Relaxed structures: MoP

In MoP, one Mo atom in 18 was replaced by Mg, Sb or Hf. All runs used one cell of 36 atoms, in which the atoms and the lattice relaxed.

Mg substituting for Mo in MoP (P3m1), 1 in 18, relaxed in r2SCAN:
{"group": "R3m", "cell": {"a": 9.76, "c": 19.088}, "sites": [["Mg", "3a", 0, 0, 0.4998], ["Mo", "3a", 0, 0, 0.1677], ["Mo", "3a", 0, 0, 0.3351], ["Mo", "3a", 0, 0, 0.6653], ["Mo", "3a", 0, 0, 0.8324], ["Mo", "3a", 0, 0, 0.9995], ["Mo", "18c", 0.0016, 0.3337, 0.8334], ["Mo", "18c", 0.0027, 0.3356, 0.6666], ["P", "9b", 0.2191, 0.4382, 0.0805], ["P", "9b", 0.2194, 0.4388, 0.253], ["P", "9b", 0.2197, 0.1099, 0.0837], ["P", "9b", 0.2211, 0.4422, 0.4169], ["P", "9b", 0.2222, 0.4444, 0.5821], ["P", "9b", 0.2222, 0.4444, 0.9174]]}

Mg substituting for Mo in MoP (P3m1), 1 in 18, relaxed in PBEsol:
{"group": "R3m", "cell": {"a": 9.668, "c": 19.051}, "sites": [["Mg", "3a", 0, 0, 0.8332], ["Mo", "3a", 0, 0, 0.1658], ["Mo", "3a", 0, 0, 0.3328], ["Mo", "3a", 0, 0, 0.501], ["Mo", "3a", 0, 0, 0.6683], ["Mo", "3a", 0, 0, 0.9988], ["Mo", "18c", 0.0017, 0.3337, 0.1667], ["Mo", "18c", 0.0026, 0.3354, 0.9999], ["P", "9b", 0.2192, 0.4385, 0.4141], ["P", "9b", 0.2196, 0.4391, 0.586], ["P", "9b", 0.2199, 0.1099, 0.417], ["P", "9b", 0.2212, 0.4425, 0.7501], ["P", "9b", 0.2221, 0.111, 0.5841], ["P", "9b", 0.2222, 0.4444, 0.9156]]}

Sb substituting for Mo in MoP (P3m1), 1 in 18, relaxed in r2SCAN:
{"group": "R3m", "cell": {"a": 9.819, "c": 19.163}, "sites": [["Mo", "3a", 0, 0, 0.1679], ["Mo", "3a", 0, 0, 0.3332], ["Mo", "3a", 0, 0, 0.6673], ["Mo", "3a", 0, 0, 0.8325], ["Mo", "3a", 0, 0, 0.9994], ["Mo", "18c", 0.0037, 0.3333, 0.8333], ["Mo", "18c", 0.005, 0.3373, 0.6665], ["P", "9b", 0.2157, 0.4314, 0.255], ["P", "9b", 0.2158, 0.4315, 0.0787], ["P", "9b", 0.2191, 0.1096, 0.084], ["P", "9b", 0.2207, 0.1104, 0.9148], ["P", "9b", 0.2216, 0.4432, 0.4168], ["P", "9b", 0.2219, 0.4439, 0.9175], ["Sb", "3a", 0, 0, 0.501]]}

Sb substituting for Mo in MoP (P3m1), 1 in 18, relaxed in PBEsol:
{"group": "R3m", "cell": {"a": 9.727, "c": 19.119}, "sites": [["Mo", "3a", 0, 0, 0.1679], ["Mo", "3a", 0, 0, 0.3335], ["Mo", "3a", 0, 0, 0.667], ["Mo", "3a", 0, 0, 0.8324], ["Mo", "3a", 0, 0, 0.9994], ["Mo", "18c", 0.0039, 0.3334, 0.8333], ["Mo", "18c", 0.005, 0.3371, 0.6665], ["P", "9b", 0.2156, 0.4313, 0.2545], ["P", "9b", 0.2158, 0.4315, 0.0792], ["P", "9b", 0.2191, 0.1096, 0.0838], ["P", "9b", 0.2208, 0.1104, 0.9149], ["P", "9b", 0.2216, 0.4433, 0.4166], ["P", "9b", 0.222, 0.4441, 0.9177], ["Sb", "3a", 0, 0, 0.501]]}

Hf substituting for Mo in MoP (P3m1), 1 in 18, relaxed in r2SCAN:
{"group": "R3m", "cell": {"a": 9.747, "c": 19.162}, "sites": [["Hf", "3a", 0, 0, 0.8333], ["Mo", "3a", 0, 0, 0.0006], ["Mo", "3a", 0, 0, 0.1665], ["Mo", "3a", 0, 0, 0.3331], ["Mo", "3a", 0, 0, 0.5002], ["Mo", "3a", 0, 0, 0.6664], ["Mo", "18c", 0.0011, 0.3334, 0.1667], ["Mo", "18c", 0.0023, 0.335, 0], ["P", "9b", 0.2193, 0.4385, 0.4148], ["P", "9b", 0.2196, 0.4392, 0.5855], ["P", "9b", 0.2209, 0.1104, 0.4168], ["P", "9b", 0.2218, 0.4435, 0.75], ["P", "9b", 0.2219, 0.111, 0.2493], ["P", "9b", 0.2222, 0.4443, 0.2505]]}

Hf substituting for Mo in MoP (P3m1), 1 in 18, relaxed in PBEsol:
{"group": "R3m", "cell": {"a": 9.656, "c": 19.119}, "sites": [["Hf", "3a", 0, 0, 0.4999], ["Mo", "3a", 0, 0, 0.1668], ["Mo", "3a", 0, 0, 0.333], ["Mo", "3a", 0, 0, 0.6673], ["Mo", "3a", 0, 0, 0.8332], ["Mo", "3a", 0, 0, 0.9998], ["Mo", "18c", 0.0012, 0.3336, 0.8333], ["Mo", "18c", 0.0021, 0.3349, 0.6666], ["P", "9b", 0.2195, 0.439, 0.0816], ["P", "9b", 0.2198, 0.4396, 0.252], ["P", "9b", 0.221, 0.1105, 0.0835], ["P", "9b", 0.2217, 0.4435, 0.4167], ["P", "9b", 0.2221, 0.111, 0.916], ["P", "9b", 0.2222, 0.4443, 0.9171]]}
